Tetragonal Ca2BiF from first principles

The starting structure is a calculated one from the Alexandria database (agm005742308).

We optimised the atoms and lattice with plane-wave HSE06 in our DFT code, keeping the symmetry. We then ran the hybrid HSEsol+SOC (our DFT code) on the result. For comparison we relaxed it with r2SCAN (our DFT code) and r2SCAN+D3(BJ)-ATM+SOC (our DFT code).

Computing times, on virtual CPUs of a shared AMD EPYC server
Method | k-points | One run
HSE06 (our DFT code) | 5×5×3 | 67 s on 2 CPUs
r2SCAN (our DFT code) | 5×5×3 | 22 s on 1 CPU
SCAN+rVV10 (VASP) | 5×5×3 | not given
r2SCAN+D3(BJ)-ATM+SOC (our DFT code) | 5×5×3 | 57 s on 1 CPU
HSEsol+SOC (our DFT code) | 3×3×2 | 3.6 min on 2 CPUs
One run is the wall time to compute the 8-atom cell from scratch, at fixed geometry with those k-points, plus any analysis of its bands, orbitals and charges, which differs between methods. Semilocal runs correct the energies, forces and stresses of HSEsol+SOC (our DFT code) for a coarse k-mesh, and a single run's time leaves them out.

HSEsol is HSE06's screened hybrid on PBEsol in place of PBE.

The crystal is tetragonal (P4/nmm). Its primitive cell in extended XYZ format, in Å:
8
Lattice="4.698 0 0 0 4.698 0 0 0 8.8606" pbc="T T T"
F 2.349 0 0.734
F 0 2.349 8.127
Ca 0 0 0
Ca 2.349 2.349 0
Ca 2.349 0 3.104
Ca 0 2.349 5.756
Bi 2.349 0 6.347
Bi 0 2.349 2.514

Property | HSE06 | r2SCAN | r2SCAN+D3(BJ)-ATM+SOC | HSEsol+SOC
Band gap (eV) | 1.51 | 1.08 | 0.52 | 0.97
Formation energy (eV/atom) | −2.081 | −2.200 | −2.212 | n/a
Volume per atom (Å³) | 24.45 | 24.22 | 23.78 | n/a
Harmonic-mean electron mass (m_e) | n/a | 0.900 | 0.872 | 0.216
Harmonic-mean hole mass (m_e) | n/a | 0.35 | 0.27 | 0.26

At 0 K, PBEsol in our DFT code finds no imaginary vibration at the zone centre, though the machine-learned potential SevenNet-0 finds it unstable, with imaginary vibration at the zone centre (down to 57i cm⁻¹).